Crystal record: CdMnS2 (Pmn21)

The starting structure is that of CdS (P6_3mc), with 1/2 of the Cd replaced by Mn in one ordered arrangement.

Method
Quantum ESPRESSO relaxed the cell in PBE, with GBRV 1.5 ultrasoft PBE pseudopotentials, cutoffs of 45 Ry for the orbitals and 360 Ry for the density, and Gaussian smearing of 0.02 eV. A copy was also relaxed with the machine-learned potential SevenNet-l3i5.

Computing times, on virtual CPUs of a shared server
Method | k-points | One run
PBE (Quantum ESPRESSO) | 6×4×4 | 2.3 min on 8 CPUs
SevenNet-l3i5 | n/a | under 1 s on 1 CPU
One run is the wall time to compute the 8-atom cell from scratch, at fixed geometry with those k-points, plus any analysis of its bands, orbitals and charges, which differs between methods.

The formation energy's elemental references include antiferromagnetic fcc Mn and the S8 molecule. The spins were started parallel, and another order may lie lower.

Structure
The crystal is orthorhombic (Pmn21). Its primitive cell in extended XYZ format, in Å:
8
Lattice="4.0995 0 0 0 7.0646 0 0 0 6.6409" pbc="T T T"
S 2.05 4.008 0.874
S 2.05 6.374 4.074
S 0 0.69 0.753
S 0 3.057 4.195
Mn 2.05 4.091 3.326
Mn 0 2.974 0.005
Cd 2.05 6.422 0.001
Cd 0 0.643 3.321

Mn has 4 S at 2.40 to 2.45 Å; Cd has 4 S at 2.56 to 2.57 Å.

Stability
At 0 K, PBE finds no imaginary vibration at the zone centre.

Properties
Property | PBE | SevenNet-l3i5
Band gap (eV) | 0.47 | n/a
Formation energy (eV/atom) | −0.601 | −0.600
Spin moment per atom (μB) | 1.25 | n/a
Volume per atom (Å³) | 24.04 | 24.15
Bulk modulus (GPa) | 56 | 58
Harmonic-mean electron mass (m_e) | 0.105 | n/a
Harmonic-mean hole mass (m_e) | 0.32 | n/a
Shear modulus (GPa) | 17 | 12

In PBE the valence edge is mainly S p and Mn d; the conduction edge is mainly Cd s and S s.